Orthorhombic In5GaP4Sb2 from first principles

The starting structure is that of InP (F-43m), with 1/6 of the In replaced by Ga and 1/3 of the P replaced by Sb in one ordered arrangement.

How was it computed?
HSE06: hybrid DFT (our DFT code), gave the structure
r2SCAN: meta-GGA DFT (our DFT code), relaxed for itself
MACE-MPA-0: machine-learned potential, relaxed for itself

Computing times, on virtual CPUs of a shared AMD EPYC server
Method | k-points | One run
HSE06 (our DFT code) | 4×4×4 | 68 s on 4 CPUs
r2SCAN (our DFT code) | 4×4×4 | 72 s on 1 CPU
MS2 (VASP) | 4×4×4 | not given
B1WC (VASP) | 3×3×2 | not given
MACE-MPA-0 | n/a | under 1 s on 1 CPU
One run is the wall time to compute the 12-atom cell from scratch, at fixed geometry with those k-points, plus any analysis of its bands, orbitals and charges, which differs between methods.

Spin-orbit coupling is left out of the properties listed below, though the crystal holds Sb. The formation energy's elemental references include orthorhombic P.

Where are the atoms?
data_In5GaP4Sb2
_symmetry_space_group_name_H-M 'C222'
_symmetry_Int_Tables_number 21
_cell_length_a 6.037
_cell_length_b 18.125
_cell_length_c 6.037
_cell_angle_alpha 90
_cell_angle_beta 90
_cell_angle_gamma 90
loop_
_atom_site_label
_atom_site_fract_x
_atom_site_fract_y
_atom_site_fract_z
P1 0.2391 0.0732 0.7373
Ga1 0 0 0.5
In1 0 0.1518 0
In2 0 0.3458 0.5
In3 0 0.5 0
Sb1 0.25 0.25 0.2445

What does the calculation predict?
Band gap (eV): HSE06 gives 0.68, r2SCAN gives 0.38
Formation energy (eV/atom): HSE06 gives −0.261, r2SCAN gives −0.288, MACE-MPA-0 gives −0.181
Volume per atom (Å³): HSE06 gives 27.53, r2SCAN gives 27.58, MACE-MPA-0 gives 28.52
Bulk modulus (GPa): MACE-MPA-0 gives 56

LDA in the program GPAW disagrees on the band gap, giving 0.00 eV. PBEsol in our DFT code disagrees on the band gap, giving 0.00 eV.

What is known of its stability?
At 0 K, HSE06 finds no imaginary vibration at the zone centre.